Relaxed structures: In8WSSe6

In In8WSSe6, every In atom was replaced by Au, Hg or Tl. Each began in the structure of In8WSSe6, and the atoms and the lattice relaxed within its symmetry.

In8WSSe6 (P3m1), unstable to distortion according to a learned potential, relaxed in rVV10:
{"group": "P3m1", "cell": {"a": 4.058, "c": 32.968}, "sites": [["In", "1a", 0, 0, 0.0917], ["In", "1a", 0, 0, 0.1784], ["In", "1a", 0, 0, 0.5766], ["In", "1a", 0, 0, 0.6625], ["In", "1b", "1/3", "2/3", 0.3258], ["In", "1b", "1/3", "2/3", 0.4134], ["In", "1b", "1/3", "2/3", 0.8347], ["In", "1b", "1/3", "2/3", 0.9206], ["S", "1a", 0, 0, 0.4472], ["Se", "1a", 0, 0, 0.2662], ["Se", "1a", 0, 0, 0.7946], ["Se", "1a", 0, 0, 0.9604], ["Se", "1b", "1/3", "2/3", 0.0513], ["Se", "1b", "1/3", "2/3", 0.5366], ["Se", "1b", "1/3", "2/3", 0.7023], ["W", "1b", "1/3", "2/3", 0.2375]]}

Tl8WSSe6 (P3m1), unstable to distortion according to a learned potential, relaxed in rVV10:
{"group": "P3m1", "cell": {"a": 4.126, "c": 33.703}, "sites": [["S", "1a", 0, 0, 0.4588], ["Se", "1a", 0, 0, 0.2635], ["Se", "1a", 0, 0, 0.7908], ["Se", "1a", 0, 0, 0.9613], ["Se", "1b", "1/3", "2/3", 0.0421], ["Se", "1b", "1/3", "2/3", 0.5374], ["Se", "1b", "1/3", "2/3", 0.7077], ["Tl", "1a", 0, 0, 0.0845], ["Tl", "1a", 0, 0, 0.1733], ["Tl", "1a", 0, 0, 0.579], ["Tl", "1a", 0, 0, 0.666], ["Tl", "1b", "1/3", "2/3", 0.3276], ["Tl", "1b", "1/3", "2/3", 0.4217], ["Tl", "1b", "1/3", "2/3", 0.8325], ["Tl", "1b", "1/3", "2/3", 0.9195], ["W", "1b", "1/3", "2/3", 0.2342]]}

Au8WSSe6 (P3m1), held on the lattice of In8WSSe6, relaxed in rVV10:
{"group": "P3m1", "cell": {"a": 4.058, "c": 32.972}, "sites": [["Au", "1a", 0, 0, 0.1059], ["Au", "1a", 0, 0, 0.1882], ["Au", "1a", 0, 0, 0.5829], ["Au", "1a", 0, 0, 0.6703], ["Au", "1b", "1/3", "2/3", 0.3257], ["Au", "1b", "1/3", "2/3", 0.4076], ["Au", "1b", "1/3", "2/3", 0.8203], ["Au", "1b", "1/3", "2/3", 0.9076], ["S", "1a", 0, 0, 0.4161], ["Se", "1a", 0, 0, 0.2744], ["Se", "1a", 0, 0, 0.7936], ["Se", "1a", 0, 0, 0.9333], ["Se", "1b", "1/3", "2/3", 0.0797], ["Se", "1b", "1/3", "2/3", 0.5572], ["Se", "1b", "1/3", "2/3", 0.6971], ["W", "1b", "1/3", "2/3", 0.2402]]}
